Relaxed structures: Al3P2As

The P and As atoms of Al3P2As were arranged in different patterns on the sites that they share. All patterns used one cell of 12 atoms with 6 of these sites, and the atoms and the lattice relaxed.

Al3P2As (Cc), relaxed in PBE (GPAW):
{"group": "Cc", "cell": {"a": 6.838, "b": 11.847, "c": 6.837, "beta": 109.45}, "sites": [["Al", "4a", 0.0733, 0.417, 0.4936], ["Al", "4a", 0.0847, 0.2547, 0.9943], ["Al", "4a", 0.0874, 0.0882, 0.5034], ["As", "4a", 0.4566, 0.4156, 0.6216], ["P", "4a", 0.4565, 0.2482, 0.1224], ["P", "4a", 0.4571, 0.083, 0.6221]]}

Al3P2As (Cm), relaxed in PBE (GPAW):
{"group": "Cm", "cell": {"a": 6.839, "b": 11.846, "c": 6.84, "beta": 109.46}, "sites": [["Al", "2a", 0.3317, 0.5, 0.4961], ["Al", "2a", 0.3375, 0, 0.9923], ["Al", "4b", 0.3263, 0.338, 0.9916], ["Al", "4b", 0.3344, 0.1669, 0.5053], ["As", "4b", 0.207, 0.1672, 0.1224], ["P", "2a", 0.2063, 0, 0.6217], ["P", "2a", 0.2068, 0.5, 0.123], ["P", "4b", 0.2067, 0.3346, 0.6215]]}
